Relaxed structures: SrCaMgPAs

One point defect at a time was put into SrCaMgPAs: Ca vacancy; As vacancy. The perfect cell has 60 atoms. Its lattice was held, and the atoms relaxed.

SrCaMgPAs (Cmc21), relaxed in r2SCAN:
{"group": "Cmc2_1", "cell": {"a": 4.313, "b": 16.658, "c": 7.229}, "sites": [["As", "4a", 0, 0.4406, 0.0436], ["Ca", "4a", 0, 0.0333, 0.8373], ["Mg", "4a", 0, 0.4045, 0.675], ["P", "4a", 0, 0.1676, 0.0845], ["Sr", "4a", 0, 0.2041, 0.5045]]}

SrCaMgPAs (Cmc21), relaxed in r2SCAN+rVV10:
{"group": "Cmc2_1", "cell": {"a": 4.306, "b": 16.627, "c": 7.163}, "sites": [["As", "4a", 0, 0.4405, 0.0442], ["Ca", "4a", 0, 0.0326, 0.8367], ["Mg", "4a", 0, 0.4041, 0.6739], ["P", "4a", 0, 0.1679, 0.0826], ["Sr", "4a", 0, 0.2037, 0.5075]]}

A neutral Ca vacancy in SrCaMgPAs (Cmc21), 60-atom cell, relaxed in r2SCAN:
59
Lattice="-6.4692 8.3292 7.2286 6.4692 8.3292 -7.2286 -6.4692 8.3292 -7.2286" pbc="T T T"
Ca -0.029 16.153 -12.033
As -2.185 17.658 -10.564
P -0.006 13.884 -10.217
Mg -2.172 15.085 -9.597
Ca -4.313 17.271 -8.39
Sr -4.313 13.27 -7.156
Sr -0.024 13.295 -7.181
Sr -6.451 21.567 -7.138
As -6.46 15.697 -6.914
As -2.165 15.697 -6.914
P -6.489 11.079 -6.658
P -2.137 11.079 -6.658
P 2.156 11.266 -6.697
P -4.313 19.427 -6.47
Mg 0.115 9.877 -6.226
Mg 4.198 9.877 -6.226
Mg -4.313 9.922 -6.013
Mg -6.485 18.263 -5.927
Mg -2.14 18.263 -5.927
Ca -2.127 7.823 -4.804
Ca 2.156 7.758 -4.839
Ca -8.624 16.096 -4.783
Ca -0.002 16.096 -4.783
Ca -4.313 16.177 -4.746
Sr 2.156 11.773 -3.68
Sr -6.506 11.751 -3.619
Sr -2.119 11.751 -3.619
Sr -8.628 20.059 -3.559
As -4.313 9.327 -3.312
As 0.028 9.328 -3.335
As -6.552 17.625 -3.315
As -2.074 17.625 -3.315
P -4.313 13.816 -3.093
Sr -4.313 19.815 -3.097
P 2.156 5.539 -2.982
P -2.15 5.554 -2.988
P -8.591 13.908 -2.946
P -0.034 13.908 -2.946
Mg -4.313 6.73 -2.398
Mg 0.016 6.756 -2.369
Mg -10.782 15.034 -2.356
Mg -6.329 15.158 -2.281
Mg -2.297 15.158 -2.281
Ca -6.48 8.883 -1.195
Ca -2.146 8.883 -1.195
Ca -8.633 17.137 -1.203
Sr -2.133 4.966 0.047
Sr -4.313 13.25 -0.014
Sr -8.644 13.238 0.09
As -4.313 7.365 0.303
As -10.782 15.669 0.329
As -6.511 15.592 0.371
As -2.115 15.592 0.371
P -6.462 11.11 0.613
P -2.164 11.11 0.613
Mg -4.313 9.917 1.253
Sr -6.466 11.73 3.669
As -4.313 9.299 3.923
Ca -6.462 8.808 6.026

A neutral Ca vacancy in SrCaMgPAs (Cmc21), 60-atom cell, relaxed in PBEsol:
59
Lattice="-6.4304 8.2552 7.133 6.4304 8.2552 -7.133 -6.4304 8.2552 -7.133" pbc="T T T"
Ca -0.031 16.025 -11.872
As -2.177 17.52 -10.422
P -0.007 13.743 -10.105
Mg -2.162 14.945 -9.478
Ca -4.287 17.123 -8.275
Sr -4.287 13.154 -7.052
Sr -0.031 13.183 -7.09
Sr -6.412 21.374 -7.035
As -6.418 15.549 -6.806
As -2.156 15.549 -6.806
P -6.455 10.995 -6.591
P -2.119 10.995 -6.591
P 2.143 11.203 -6.648
P -4.287 19.277 -6.378
Mg 0.126 9.792 -6.169
Mg 4.161 9.792 -6.169
Mg -4.287 9.846 -5.943
Mg -6.448 18.111 -5.842
Mg -2.126 18.111 -5.842
Ca 2.143 7.686 -4.772
Ca -2.113 7.77 -4.739
Ca -8.569 15.965 -4.713
Ca -4.287 16.047 -4.674
Ca -0.005 15.965 -4.713
Sr -6.472 11.644 -3.578
Sr -2.102 11.644 -3.578
Sr 2.143 11.677 -3.649
Sr -8.578 19.876 -3.499
As 0.034 9.265 -3.289
As -4.287 9.264 -3.249
As -6.507 17.482 -3.237
As -2.066 17.482 -3.237
P -4.287 13.664 -3.086
Sr -4.287 19.655 -3.056
P -2.137 5.487 -2.972
P 2.143 5.464 -2.954
P -8.535 13.767 -2.919
P -0.038 13.767 -2.919
Mg -4.287 6.664 -2.373
Mg 0.019 6.69 -2.345
Mg -10.717 14.886 -2.329
Mg -6.288 15.002 -2.254
Mg -2.285 15.002 -2.254
Ca -6.446 8.8 -1.176
Ca -2.128 8.8 -1.176
Ca -8.583 16.963 -1.179
Sr -2.112 4.928 0.043
Sr -4.287 13.121 -0.019
Sr -8.593 13.119 0.098
As -4.287 7.284 0.315
As -10.717 15.511 0.347
As -6.47 15.426 0.388
As -2.104 15.426 0.388
P -6.424 11.03 0.595
P -2.15 11.03 0.595
Mg -4.287 9.837 1.235
Sr -6.426 11.621 3.634
As -4.287 9.227 3.894
Ca -6.421 8.708 5.954

A neutral Ca vacancy in SrCaMgPAs (Cmc21), 60-atom cell, relaxed in r2SCAN+rVV10:
59
Lattice="-6.4585 8.3136 7.1634 6.4585 8.3136 -7.1634 -6.4585 8.3136 -7.1634" pbc="T T T"
Ca -0.028 16.134 -11.93
As -2.182 17.629 -10.47
P -0.006 13.853 -10.138
Mg -2.169 15.053 -9.521
Ca -4.306 17.232 -8.32
Sr -4.306 13.256 -7.061
Sr -0.026 13.28 -7.095
Sr -6.44 21.532 -7.049
As -6.449 15.67 -6.847
As -2.163 15.67 -6.847
P 2.153 11.25 -6.661
P -6.479 11.062 -6.618
P -2.132 11.062 -6.618
P -4.306 19.393 -6.414
Mg 0.117 9.86 -6.197
Mg 4.189 9.86 -6.197
Mg -4.306 9.91 -5.971
Mg -6.475 18.236 -5.875
Mg -2.136 18.236 -5.875
Ca -2.125 7.821 -4.766
Ca 2.153 7.755 -4.806
Ca -8.609 16.08 -4.743
Ca -0.002 16.08 -4.743
Ca -4.306 16.165 -4.703
Sr -6.498 11.719 -3.571
Sr -2.114 11.719 -3.571
Sr 2.153 11.745 -3.638
Sr -8.615 20.012 -3.494
As -4.306 9.314 -3.279
As 0.029 9.315 -3.307
As -6.537 17.593 -3.269
As -2.075 17.593 -3.269
P -4.306 13.781 -3.089
P -2.147 5.54 -2.975
P 2.153 5.525 -2.964
Sr -4.306 19.775 -3.037
P -8.576 13.877 -2.932
P -0.035 13.877 -2.932
Mg -4.306 6.711 -2.385
Mg 0.016 6.739 -2.358
Mg -10.764 14.995 -2.343
Mg -6.316 15.119 -2.27
Mg -2.295 15.119 -2.27
Ca -6.469 8.859 -1.188
Ca -2.142 8.859 -1.188
Ca -8.622 17.084 -1.195
Sr -4.306 13.229 0.004
Sr -2.127 4.966 0.068
Sr -8.63 13.218 0.114
As -4.306 7.349 0.305
As -10.764 15.634 0.333
As -6.497 15.559 0.37
As -2.114 15.559 0.37
P -6.451 11.094 0.601
P -2.16 11.094 0.601
Mg -4.306 9.906 1.237
Sr -6.455 11.698 3.669
As -4.306 9.28 3.895
Ca -6.448 8.77 5.968

A neutral As vacancy in SrCaMgPAs (Cmc21), 60-atom cell, relaxed in r2SCAN:
59
Lattice="-6.4692 8.3292 7.2286 6.4692 8.3292 -7.2286 -6.4692 8.3292 -7.2286" pbc="T T T"
Ca -0.039 16.161 -11.989
As -2.163 17.664 -10.528
P 0.002 13.885 -10.271
Mg -2.163 15.072 -9.583
Ca -4.313 17.231 -8.395
Sr -4.313 13.262 -7.208
Sr 0 13.259 -7.226
As -6.469 15.669 -6.919
As -2.157 15.669 -6.919
P -6.468 11.12 -6.619
P -2.157 11.12 -6.619
P 2.156 11.116 -6.645
P -4.313 19.463 -6.596
Mg -4.313 9.938 -5.968
Mg 0.004 9.94 -5.972
Mg 4.309 9.94 -5.972
Mg -6.467 18.238 -5.949
Mg -2.158 18.238 -5.949
Ca -2.117 7.832 -4.76
Ca 2.156 7.788 -4.788
Ca -8.631 16.081 -4.789
Ca -4.313 16.087 -4.784
Ca 0.005 16.081 -4.789
Sr -6.461 11.745 -3.587
Sr -2.164 11.745 -3.587
Sr 2.156 11.747 -3.603
Sr -4.313 20.045 -3.562
Sr -8.629 20.057 -3.584
As -4.313 9.313 -3.325
As 0.007 9.335 -3.299
As -6.472 17.639 -3.295
As -2.153 17.639 -3.295
P 2.156 5.541 -3.018
P -2.159 5.556 -3.043
P -8.624 13.866 -2.986
P -4.313 13.876 -2.972
P -0.002 13.866 -2.986
Mg -4.313 6.741 -2.366
Mg 0.007 6.743 -2.355
Mg -10.782 15.039 -2.302
Mg -6.476 15.066 -2.344
Mg -2.149 15.066 -2.344
Ca -6.47 8.886 -1.174
Ca -2.155 8.886 -1.174
Ca -8.614 17.236 -1.197
Ca -4.313 17.194 -1.181
Sr -2.157 4.93 0.002
Sr -8.586 13.197 0.02
Sr -0.039 13.197 0.021
Sr -4.313 13.248 0.052
As -4.313 7.331 0.304
As -6.511 15.666 0.323
As -2.114 15.666 0.323
P -6.466 11.106 0.622
P -2.159 11.106 0.622
Mg -4.313 9.903 1.269
Sr -6.466 11.728 3.645
As -4.313 9.292 3.957
Ca -6.481 8.907 6.032

A neutral As vacancy in SrCaMgPAs (Cmc21), 60-atom cell, relaxed in PBEsol:
59
Lattice="-6.4304 8.2552 7.133 6.4304 8.2552 -7.133 -6.4304 8.2552 -7.133" pbc="T T T"
Ca -0.046 16.035 -11.828
As -2.15 17.524 -10.362
P 0.002 13.738 -10.182
Mg -2.149 14.92 -9.469
Ca -4.287 17.059 -8.279
Sr 0.002 13.134 -7.162
Sr -4.287 13.139 -7.127
As -6.435 15.502 -6.81
As -2.139 15.502 -6.81
P -6.431 11.036 -6.55
P -2.143 11.036 -6.55
P 2.143 11.056 -6.557
P -4.287 19.316 -6.545
Mg -4.287 9.84 -5.925
Mg 0.012 9.87 -5.885
Mg 4.275 9.87 -5.885
Mg -6.428 18.081 -5.889
Mg -2.146 18.081 -5.889
Ca 2.143 7.73 -4.714
Ca -2.097 7.78 -4.695
Ca -8.585 15.931 -4.712
Ca -4.287 15.938 -4.718
Ca 0.011 15.931 -4.712
Sr -6.429 11.643 -3.534
Sr -2.145 11.643 -3.534
Sr 2.143 11.656 -3.522
Sr -8.58 19.875 -3.549
Sr -4.287 19.863 -3.541
As -4.287 9.237 -3.281
As 0.007 9.269 -3.229
As -6.424 17.496 -3.246
As -2.149 17.496 -3.246
P -2.145 5.482 -3.049
P 2.143 5.467 -3.004
P -4.287 13.719 -2.951
P -8.58 13.74 -2.908
P 0.006 13.74 -2.908
Mg -4.287 6.664 -2.357
Mg 0.005 6.665 -2.336
Mg -6.424 14.92 -2.31
Mg -2.15 14.92 -2.31
Mg -10.717 14.929 -2.217
Ca -6.428 8.791 -1.154
Ca -2.146 8.791 -1.154
Ca -8.518 17.09 -1.193
Ca -4.287 17.054 -1.155
Sr -2.145 4.879 -0.029
Sr -8.518 13.085 0.061
Sr -4.287 13.131 0.057
Sr -0.056 13.085 0.061
As -4.287 7.24 0.313
As -6.459 15.525 0.34
As -2.115 15.525 0.34
P -6.423 11.023 0.589
P -2.151 11.023 0.589
Mg -4.287 9.817 1.248
Sr -6.424 11.62 3.584
As -4.287 9.231 3.932
Ca -6.486 8.835 5.94

A neutral As vacancy in SrCaMgPAs (Cmc21), 60-atom cell, relaxed in r2SCAN+rVV10:
59
Lattice="-6.4585 8.3136 7.1634 6.4585 8.3136 -7.1634 -6.4585 8.3136 -7.1634" pbc="T T T"
Ca -0.033 16.145 -11.893
As -2.158 17.635 -10.428
P 0.003 13.853 -10.205
Mg -2.157 15.036 -9.512
Ca -4.306 17.184 -8.325
Sr 0.001 13.239 -7.152
Sr -4.306 13.245 -7.128
Sr -6.499 21.496 -7.106
As -6.461 15.633 -6.854
As -2.151 15.633 -6.854
P -6.459 11.107 -6.575
P -2.153 11.107 -6.575
P 2.153 11.105 -6.596
P -4.306 19.428 -6.552
Mg -4.306 9.931 -5.927
Mg 0.005 9.931 -5.924
Mg 4.301 9.931 -5.924
Mg -6.457 18.208 -5.905
Mg -2.154 18.208 -5.905
Ca -2.12 7.831 -4.73
Ca 2.153 7.788 -4.75
Ca -8.618 16.055 -4.747
Ca -4.306 16.065 -4.746
Ca 0.007 16.055 -4.747
Sr -6.452 11.719 -3.532
Sr -2.159 11.719 -3.532
Sr 2.153 11.722 -3.542
Sr -8.616 20.009 -3.53
Sr -4.306 19.998 -3.515
As -4.306 9.298 -3.295
As 0.005 9.321 -3.265
As -6.46 17.607 -3.263
As -2.151 17.607 -3.263
P -2.156 5.539 -3.042
P 2.153 5.526 -3.009
P -8.611 13.839 -2.955
P -4.306 13.844 -2.956
P 0 13.839 -2.955
Mg -4.306 6.721 -2.358
Mg 0.005 6.723 -2.348
Mg -10.764 15.009 -2.266
Mg -6.463 15.031 -2.326
Mg -2.148 15.031 -2.326
Ca -6.459 8.859 -1.169
Ca -2.152 8.859 -1.169
Ca -8.594 17.192 -1.189
Ca -4.306 17.154 -1.174
Sr -2.154 4.926 0.011
Sr -8.571 13.182 0.057
Sr -4.306 13.23 0.078
As -4.306 7.311 0.303
As -6.496 15.637 0.326
As -2.116 15.637 0.326
P -6.454 11.089 0.604
P -2.157 11.089 0.604
Mg -4.306 9.888 1.252
Sr -6.454 11.696 3.633
As -4.306 9.275 3.929
Ca -6.476 8.878 5.974
